Crystal record: B3Al4As6P (Imm2)

This crystal was modelled from Ga3Al4As6Sb (Imm2; itself made from AlAs by substitution) by replacing Ga by B, then replacing Sb by P.

The geometry is from r2SCAN (VASP, 520 eV cutoff) under symmetry constraints. Single-point runs followed with the hybrid HSE06 (VASP). Values from PBEsol (VASP) follow a separate relaxation.

Computing times, on virtual CPUs of a shared Intel Xeon server
Method | k-points | One run
r2SCAN (VASP) | 8×8×8 | 2.6 min on 8 CPUs
PBEsol (VASP) | 8×8×8 | 2.2 min on 4 CPUs
HSE06 (VASP) | 8×8×8 | 1.8 h on 16 CPUs
One run is the wall time to compute the 14-atom cell from scratch, at fixed geometry with those k-points, plus any analysis of its bands, orbitals and charges, which differs between methods. HSE06 (VASP) takes its exact exchange from every second k-point along each axis.

The formation energy's elemental references include orthorhombic P.

The crystal is orthorhombic (Imm2). Its primitive cell in POSCAR format:
B3Al4As6P
1.0
0 -3.6881 0
-3.6784 0 0
1.8392 -1.844 -18.9818
Al B As P
4 3 6 1
Direct
0.4296 0.5704 0.1407
0.8495 0.1505 0.3009
0.1519 0.8481 0.6961
0.5719 0.4281 0.8562
0.0007 0.9993 0.9985
0.2785 0.7215 0.443
0.718 0.282 0.564
0.9703 0.5297 0.0593
0.3895 0.1105 0.221
0.8087 0.6913 0.3826
0.2484 0.2516 0.5033
0.1118 0.3882 0.7764
0.5311 0.9689 0.9379
0.69 0.81 0.6199

Property | r2SCAN | HSE06 | PBEsol
Band gap (eV) | 0.59 | 1.09 | 0.17
Formation energy (eV/atom) | −0.230 | n/a | −0.097
Volume per atom (Å³) | 18.39 | n/a | 18.31
Harmonic-mean electron mass (m_e) | 0.352 | n/a | n/a
Harmonic-mean hole mass (m_e) | 0.28 | n/a | n/a

In r2SCAN the gap is direct; the valence edge is mainly As p.

At 0 K, the machine-learned potential PET-OMAD-S finds no imaginary vibration in a supercell of 56 atoms.